Relaxed structures: Pd6CuAu2Zn3

Hydrostatic pressure was applied to Pd6CuAu2Zn3. The atoms and the lattice relaxed at each pressure.

Pd6CuAu2Zn3 (Cmmm), relaxed in r2SCAN (our DFT code):
{"group": "Cmmm", "cell": {"a": 4.126, "b": 12.377, "c": 6.87}, "sites": [["Au", "4i", 0, 0.163, 0], ["Cu", "2b", 0, 0.5, 0], ["Pd", "4k", 0, 0, 0.2713], ["Pd", "8n", 0, 0.3354, 0.272], ["Zn", "2c", 0, 0.5, 0.5], ["Zn", "4j", 0, 0.1674, 0.5]]}

Pd6CuAu2Zn3 (Cmmm), relaxed in vdW-DF2 (VASP):
{"group": "Cmmm", "cell": {"a": 4.343, "b": 13.022, "c": 7.126}, "sites": [["Au", "4i", 0, 0.1625, 0], ["Cu", "2b", 0, 0.5, 0], ["Pd", "4k", 0, 0, 0.2727], ["Pd", "8n", 0, 0.3357, 0.2734], ["Zn", "2c", 0, 0.5, 0.5], ["Zn", "4j", 0, 0.1675, 0.5]]}

Pd6CuAu2Zn3 (Cmmm), relaxed in r2SCAN+SOC (our DFT code):
{"group": "Cmmm", "cell": {"a": 4.12, "b": 12.362, "c": 6.873}, "sites": [["Au", "4i", 0, 0.1632, 0], ["Cu", "2b", 0, 0.5, 0], ["Pd", "4k", 0, 0, 0.2705], ["Pd", "8n", 0, 0.3353, 0.2715], ["Zn", "2c", 0, 0.5, 0.5], ["Zn", "4j", 0, 0.1673, 0.5]]}

Pd6CuAu2Zn3 (Cmmm), relaxed in HSEsol (our DFT code):
{"group": "Cmmm", "cell": {"a": 4.128, "b": 12.366, "c": 6.719}, "sites": [["Au", "4i", 0, 0.1644, 0], ["Cu", "2b", 0, 0.5, 0], ["Pd", "4k", 0, 0, 0.2705], ["Pd", "8n", 0, 0.3354, 0.2717], ["Zn", "2c", 0, 0.5, 0.5], ["Zn", "4j", 0, 0.1673, 0.5]]}

Pd6CuAu2Zn3 (Cmmm), relaxed in HSE06 (our DFT code):
{"group": "Cmmm", "cell": {"a": 4.195, "b": 12.565, "c": 6.747}, "sites": [["Au", "4i", 0, 0.1646, 0], ["Cu", "2b", 0, 0.5, 0], ["Pd", "4k", 0, 0, 0.2707], ["Pd", "8n", 0, 0.3354, 0.2722], ["Zn", "2c", 0, 0.5, 0.5], ["Zn", "4j", 0, 0.1672, 0.5]]}

Pd6CuAu2Zn3 (Cmmm), at 5 GPa, relaxed in r2SCAN (our DFT code):
{"group": "Cmmm", "cell": {"a": 4.084, "b": 12.252, "c": 6.814}, "sites": [["Au", "4i", 0, 0.1631, 0], ["Cu", "2b", 0, 0.5, 0], ["Pd", "4k", 0, 0, 0.2708], ["Pd", "8n", 0, 0.3355, 0.2716], ["Zn", "2c", 0, 0.5, 0.5], ["Zn", "4j", 0, 0.1674, 0.5]]}

Pd6CuAu2Zn3 (Cmmm), at 5 GPa, relaxed in PBEsol (our DFT code):
{"group": "Cmmm", "cell": {"a": 4.052, "b": 12.151, "c": 6.79}, "sites": [["Au", "4i", 0, 0.1637, 0], ["Cu", "2b", 0, 0.5, 0], ["Pd", "4k", 0, 0, 0.2691], ["Pd", "8n", 0, 0.3355, 0.2701], ["Zn", "2c", 0, 0.5, 0.5], ["Zn", "4j", 0, 0.1674, 0.5]]}

Pd6CuAu2Zn3 (Cmmm), at 5 GPa, relaxed in vdW-DF2 (VASP):
{"group": "Cmmm", "cell": {"a": 4.274, "b": 12.814, "c": 7.044}, "sites": [["Au", "4i", 0, 0.1628, 0], ["Cu", "2b", 0, 0.5, 0], ["Pd", "4k", 0, 0, 0.2718], ["Pd", "8n", 0, 0.3358, 0.2725], ["Zn", "2c", 0, 0.5, 0.5], ["Zn", "4j", 0, 0.1675, 0.5]]}

Pd6CuAu2Zn3 (Cmmm), at 10 GPa, relaxed in r2SCAN (our DFT code):
{"group": "Cmmm", "cell": {"a": 4.049, "b": 12.146, "c": 6.764}, "sites": [["Au", "4i", 0, 0.1632, 0], ["Cu", "2b", 0, 0.5, 0], ["Pd", "4k", 0, 0, 0.2706], ["Pd", "8n", 0, 0.3355, 0.2714], ["Zn", "2c", 0, 0.5, 0.5], ["Zn", "4j", 0, 0.1675, 0.5]]}

Pd6CuAu2Zn3 (Cmmm), at 10 GPa, relaxed in PBEsol (our DFT code):
{"group": "Cmmm", "cell": {"a": 4.019, "b": 12.05, "c": 6.744}, "sites": [["Au", "4i", 0, 0.1637, 0], ["Cu", "2b", 0, 0.5, 0], ["Pd", "4k", 0, 0, 0.269], ["Pd", "8n", 0, 0.3355, 0.27], ["Zn", "2c", 0, 0.5, 0.5], ["Zn", "4j", 0, 0.1675, 0.5]]}

Pd6CuAu2Zn3 (Cmmm), at 10 GPa, relaxed in vdW-DF2 (VASP):
{"group": "Cmmm", "cell": {"a": 4.219, "b": 12.648, "c": 6.979}, "sites": [["Au", "4i", 0, 0.163, 0], ["Cu", "2b", 0, 0.5, 0], ["Pd", "4k", 0, 0, 0.2712], ["Pd", "8n", 0, 0.3358, 0.272], ["Zn", "2c", 0, 0.5, 0.5], ["Zn", "4j", 0, 0.1677, 0.5]]}

Pd6CuAu2Zn3 (Cmmm), at 20 GPa, relaxed in r2SCAN (our DFT code):
{"group": "Cmmm", "cell": {"a": 3.99, "b": 11.966, "c": 6.681}, "sites": [["Au", "4i", 0, 0.1633, 0], ["Cu", "2b", 0, 0.5, 0], ["Pd", "4k", 0, 0, 0.2704], ["Pd", "8n", 0, 0.3356, 0.2711], ["Zn", "2c", 0, 0.5, 0.5], ["Zn", "4j", 0, 0.1676, 0.5]]}

Pd6CuAu2Zn3 (Cmmm), at 20 GPa, relaxed in PBEsol (our DFT code):
{"group": "Cmmm", "cell": {"a": 3.964, "b": 11.879, "c": 6.667}, "sites": [["Au", "4i", 0, 0.1636, 0], ["Cu", "2b", 0, 0.5, 0], ["Pd", "4k", 0, 0, 0.2691], ["Pd", "8n", 0, 0.3356, 0.2699], ["Zn", "2c", 0, 0.5, 0.5], ["Zn", "4j", 0, 0.1676, 0.5]]}

Pd6CuAu2Zn3 (Cmmm), at 20 GPa, relaxed in vdW-DF2 (VASP):
{"group": "Cmmm", "cell": {"a": 4.133, "b": 12.392, "c": 6.872}, "sites": [["Au", "4i", 0, 0.1631, 0], ["Cu", "2b", 0, 0.5, 0], ["Pd", "4k", 0, 0, 0.2707], ["Pd", "8n", 0, 0.3359, 0.2714], ["Zn", "2c", 0, 0.5, 0.5], ["Zn", "4j", 0, 0.1678, 0.5]]}

Pd6CuAu2Zn3 (Cmmm), at 20 GPa, relaxed in r2SCAN+SOC (our DFT code):
{"group": "Cmmm", "cell": {"a": 3.984, "b": 11.95, "c": 6.689}, "sites": [["Au", "4i", 0, 0.1634, 0], ["Cu", "2b", 0, 0.5, 0], ["Pd", "4k", 0, 0, 0.2698], ["Pd", "8n", 0, 0.3355, 0.2707], ["Zn", "2c", 0, 0.5, 0.5], ["Zn", "4j", 0, 0.1675, 0.5]]}

Pd6CuAu2Zn3 (Cmmm), at 20 GPa, relaxed in HSEsol (our DFT code):
{"group": "Cmmm", "cell": {"a": 3.982, "b": 11.939, "c": 6.58}, "sites": [["Au", "4i", 0, 0.1641, 0], ["Cu", "2b", 0, 0.5, 0], ["Pd", "4k", 0, 0, 0.2699], ["Pd", "8n", 0, 0.3356, 0.2709], ["Zn", "2c", 0, 0.5, 0.5], ["Zn", "4j", 0, 0.1676, 0.5]]}

Pd6CuAu2Zn3 (Cmmm), at 20 GPa, relaxed in HSE06 (our DFT code):
{"group": "Cmmm", "cell": {"a": 4.022, "b": 12.057, "c": 6.618}, "sites": [["Au", "4i", 0, 0.1642, 0], ["Cu", "2b", 0, 0.5, 0], ["Pd", "4k", 0, 0, 0.2698], ["Pd", "8n", 0, 0.3356, 0.271], ["Zn", "2c", 0, 0.5, 0.5], ["Zn", "4j", 0, 0.1676, 0.5]]}
